Relaxed structures: Ti4Pt12Si15Ge

A second Ge atom was put on Si sites at different distances from the first, in Ge-doped TiPt3Si4. All runs used one cell of 32 atoms, in which the atoms and the lattice relaxed.

Ti4Pt12Si15Ge (Cm), relaxed in r2SCAN:
{"group": "Cm", "cell": {"a": 11.085, "b": 14.321, "c": 8.295, "beta": 131.59}, "sites": [["Ge", "2a", 0.0782, 0.5, 0.0746], ["Pt", "2a", 0.2613, 0, 0.7791], ["Pt", "2a", 0.27, 0.5, 0.7867], ["Pt", "4b", 0.2697, 0.2495, 0.7874], ["Pt", "4b", 0.2872, 0.125, 0.3233], ["Pt", "4b", 0.2907, 0.3713, 0.3277], ["Pt", "4b", 0.4759, 0.1275, 0.1983], ["Pt", "4b", 0.4763, 0.3756, 0.1949], ["Si", "2a", 0.0801, 0, 0.0753], ["Si", "2a", 0.4878, 0.5, 0.4089], ["Si", "2a", 0.492, 0, 0.4113], ["Si", "4b", 0.0803, 0.25, 0.0766], ["Si", "4b", 0.1815, 0.1252, 0.9384], ["Si", "4b", 0.184, 0.3734, 0.9359], ["Si", "4b", 0.2435, 0.1244, 0.5717], ["Si", "4b", 0.2442, 0.3746, 0.5731], ["Si", "4b", 0.4931, 0.2509, 0.4142], ["Ti", "2a", 0.4697, 0, 0.6932], ["Ti", "2a", 0.4697, 0.5, 0.6951], ["Ti", "4b", 0.4695, 0.2493, 0.6964]]}

Ti4Pt12Si15Ge (Cm), relaxed in PBE:
{"group": "Cm", "cell": {"a": 11.178, "b": 14.356, "c": 8.36, "beta": 131.77}, "sites": [["Ge", "2a", 0.0787, 0.5, 0.074], ["Pt", "2a", 0.2612, 0, 0.7815], ["Pt", "2a", 0.2705, 0.5, 0.789], ["Pt", "4b", 0.2701, 0.2494, 0.7898], ["Pt", "4b", 0.2874, 0.1252, 0.3233], ["Pt", "4b", 0.2912, 0.3708, 0.3283], ["Pt", "4b", 0.4754, 0.1274, 0.1975], ["Pt", "4b", 0.4762, 0.3757, 0.1944], ["Si", "2a", 0.0801, 0, 0.0746], ["Si", "2a", 0.4876, 0.5, 0.4094], ["Si", "2a", 0.4922, 0, 0.4116], ["Si", "4b", 0.0801, 0.25, 0.0757], ["Si", "4b", 0.1802, 0.1252, 0.9364], ["Si", "4b", 0.1832, 0.3735, 0.9337], ["Si", "4b", 0.2452, 0.1242, 0.5739], ["Si", "4b", 0.2457, 0.3745, 0.575], ["Si", "4b", 0.4938, 0.2509, 0.415], ["Ti", "2a", 0.4679, 0.5, 0.6932], ["Ti", "2a", 0.4682, 0, 0.691], ["Ti", "4b", 0.4681, 0.2491, 0.6948]]}

Ti2Pt6Si7Ge (P1), close pair, relaxed in r2SCAN:
32
Lattice="-5.5327 0.0004 -6.1952 5.5694 0.0008 -6.2283 5.5508 -7.1803 -0.0158" pbc="T T T"
Ti 2.775 -5.418 -10.518
Ti 2.755 -1.773 -10.541
Si 0.964 -3.598 -9.78
Si 0.94 -0.013 -9.761
Si 4.588 -5.392 -8.776
Si -0.97 -1.815 -8.78
Si 4.583 -1.775 -8.795
Pt 2.823 -0.045 -8.255
Pt 2.822 -3.591 -8.232
Pt -2.745 -0.007 -8.212
Pt 0.094 -3.598 -7.47
Pt 5.592 -3.552 -7.467
Pt 0.04 -0.044 -7.442
Si 1.882 -5.386 -6.69
Ge 7.387 -5.393 -6.705
Si -3.709 -1.782 -6.687
Si 1.877 -1.793 -6.7
Si 3.766 -7.179 -5.841
Ge -1.738 -3.574 -5.762
Si 3.766 -3.587 -5.841
Si 3.807 -0.026 -5.826
Pt 0.056 -5.407 -4.868
Pt 0.05 -1.764 -4.873
Pt 5.568 -1.803 -4.9
Pt 5.523 -5.383 -4.849
Ti 2.755 -5.389 -4.332
Ti 2.746 -1.781 -4.34
Si 6.471 -7.163 -3.556
Si 0.927 -3.583 -3.568
Si 4.531 -5.374 -2.552
Pt 2.79 -3.534 -2.064
Pt 5.598 -7.163 -1.224

Ti2Pt6Si7Ge (P1), close pair, relaxed in PBE:
32
Lattice="-5.5875 0.0002 -6.2312 5.6103 0.001 -6.2518 5.5984 -7.203 -0.0096" pbc="T T T"
Ti 2.759 -1.777 -10.576
Ti 2.782 -5.439 -10.549
Si 0.97 -3.612 -9.841
Si 0.944 -0.015 -9.815
Si 4.62 -5.409 -8.815
Si -0.986 -1.821 -8.828
Si 4.617 -1.779 -8.838
Pt 2.84 -3.6 -8.269
Pt -2.775 -0.011 -8.254
Pt 2.84 -0.05 -8.294
Pt 0.088 -3.61 -7.504
Pt 5.63 -3.563 -7.492
Pt 0.031 -0.044 -7.472
Si 1.895 -5.402 -6.718
Ge 7.45 -5.41 -6.724
Si -3.746 -1.788 -6.719
Si 1.89 -1.8 -6.727
Si 3.79 -3.598 -5.851
Ge -1.761 -3.586 -5.778
Si -1.81 0.001 -5.843
Si 3.837 -0.024 -5.836
Pt 0.046 -5.427 -4.908
Pt 5.55 -5.4 -4.878
Pt 0.04 -1.765 -4.913
Pt 5.602 -1.81 -4.931
Ti 2.766 -5.407 -4.339
Ti 2.758 -1.782 -4.348
Si 6.531 -7.182 -3.577
Si 0.936 -3.593 -3.598
Si 4.563 -5.391 -2.561
Pt 2.813 -3.539 -2.078
Pt 5.646 -7.185 -1.221

Ti2Pt6Si7Ge (Cm), middle pair, relaxed in r2SCAN:
{"group": "Cm", "cell": {"a": 11.122, "b": 14.35, "c": 8.302, "beta": 131.65}, "sites": [["Ge", "2a", 0.0833, 0.5, 0.0823], ["Ge", "2a", 0.4847, 0.5, 0.406], ["Pt", "2a", 0.2709, 0, 0.7898], ["Pt", "2a", 0.2709, 0.5, 0.7881], ["Pt", "4b", 0.2687, 0.2487, 0.786], ["Pt", "4b", 0.2856, 0.3654, 0.3243], ["Pt", "4b", 0.2883, 0.1235, 0.3248], ["Pt", "4b", 0.474, 0.1255, 0.1985], ["Pt", "4b", 0.4768, 0.3709, 0.1902], ["Si", "2a", 0.0799, 0, 0.0738], ["Si", "2a", 0.4925, 0, 0.4143], ["Si", "4b", 0.0786, 0.2479, 0.0746], ["Si", "4b", 0.1802, 0.124, 0.9372], ["Si", "4b", 0.186, 0.3726, 0.9365], ["Si", "4b", 0.2433, 0.3741, 0.573], ["Si", "4b", 0.2444, 0.1237, 0.5727], ["Si", "4b", 0.4933, 0.2502, 0.4132], ["Ti", "2a", 0.4673, 0.5, 0.693], ["Ti", "2a", 0.473, 0, 0.6988], ["Ti", "4b", 0.4696, 0.2494, 0.6961]]}

Ti2Pt6Si7Ge (Cm), middle pair, relaxed in PBE:
{"group": "Cm", "cell": {"a": 11.214, "b": 14.394, "c": 8.368, "beta": 131.8}, "sites": [["Ge", "2a", 0.0842, 0.5, 0.0826], ["Ge", "2a", 0.4843, 0.5, 0.4057], ["Pt", "2a", 0.271, 0.5, 0.7903], ["Pt", "2a", 0.2712, 0, 0.7925], ["Pt", "4b", 0.2689, 0.2486, 0.7879], ["Pt", "4b", 0.2857, 0.3646, 0.3247], ["Pt", "4b", 0.2888, 0.1234, 0.3251], ["Pt", "4b", 0.4736, 0.1256, 0.198], ["Pt", "4b", 0.4767, 0.3705, 0.1892], ["Si", "2a", 0.0796, 0, 0.0729], ["Si", "2a", 0.4927, 0, 0.4147], ["Si", "4b", 0.0785, 0.2476, 0.0736], ["Si", "4b", 0.179, 0.1239, 0.935], ["Si", "4b", 0.1853, 0.3725, 0.9347], ["Si", "4b", 0.2451, 0.3741, 0.5751], ["Si", "4b", 0.2461, 0.1235, 0.5746], ["Si", "4b", 0.4938, 0.2502, 0.414], ["Ti", "2a", 0.4655, 0.5, 0.691], ["Ti", "2a", 0.472, 0, 0.6975], ["Ti", "4b", 0.4683, 0.2493, 0.6945]]}

Ti2Pt6Si7Ge (P1), far pair, relaxed in r2SCAN:
32
Lattice="-5.5294 0.0016 -6.1962 5.5675 0.0019 -6.2306 5.5482 -7.183 -0.0152" pbc="T T T"
Ti 2.763 -1.799 -10.556
Ti 2.783 -5.389 -10.533
Si 6.49 -7.177 -9.779
Si 0.945 -3.598 -9.77
Si 4.584 -5.375 -8.78
Si -0.967 -1.799 -8.781
Si 4.576 -1.788 -8.802
Pt 2.795 -3.591 -8.251
Pt 2.822 -0.055 -8.259
Pt 2.807 -7.173 -8.228
Pt 5.621 -3.547 -7.516
Pt 0.067 -3.597 -7.428
Pt 0.041 -0.027 -7.445
Si 1.848 -5.399 -6.695
Ge 7.408 -5.384 -6.703
Si -3.67 -1.795 -6.685
Si 1.844 -1.779 -6.706
Si -1.743 -3.569 -5.809
Ge 3.779 -3.588 -5.794
Si -1.783 -0.006 -5.825
Si 3.806 -0.016 -5.827
Pt 0.025 -5.385 -4.881
Pt 0.018 -1.787 -4.886
Pt 5.598 -1.781 -4.89
Pt 5.549 -5.411 -4.832
Ti 2.747 -5.417 -4.32
Ti 2.737 -1.754 -4.331
Si 0.946 -3.583 -3.582
Si 0.923 -0.001 -3.539
Si 4.535 -5.394 -2.547
Pt 2.818 -3.541 -2.049
Pt 0.047 0 -1.208

Ti2Pt6Si7Ge (P1), far pair, relaxed in PBE:
32
Lattice="-5.5843 0.0017 -6.2324 5.6085 0.002 -6.2542 5.5962 -7.2053 -0.0088" pbc="T T T"
Ti 2.791 -5.406 -10.568
Ti 2.767 -1.807 -10.594
Si 6.541 -7.2 -9.827
Si 0.948 -3.612 -9.833
Si 4.614 -5.391 -8.818
Si -0.981 -1.804 -8.83
Si 4.608 -1.793 -8.844
Pt 2.825 -7.196 -8.263
Pt 2.811 -3.599 -8.292
Pt 2.84 -0.064 -8.298
Pt 0.06 -3.609 -7.462
Pt 5.661 -3.558 -7.541
Pt 0.032 -0.027 -7.475
Si 1.86 -5.415 -6.721
Ge 7.474 -5.399 -6.725
Si -3.706 -1.801 -6.719
Si 1.854 -1.785 -6.731
Si -1.759 -3.581 -5.824
Ge 3.797 -3.599 -5.805
Si -1.808 -0.006 -5.843
Si 3.836 -0.015 -5.837
Pt 0.012 -5.402 -4.917
Pt 5.58 -5.432 -4.865
Pt 0.004 -1.791 -4.923
Pt 5.636 -1.785 -4.925
Ti 2.755 -5.439 -4.323
Ti 2.748 -1.751 -4.336
Si 0.958 -3.593 -3.61
Si 0.935 0.001 -3.565
Si 4.569 -5.412 -2.557
Pt 2.843 -3.544 -2.06
Pt 0.048 0.001 -1.21
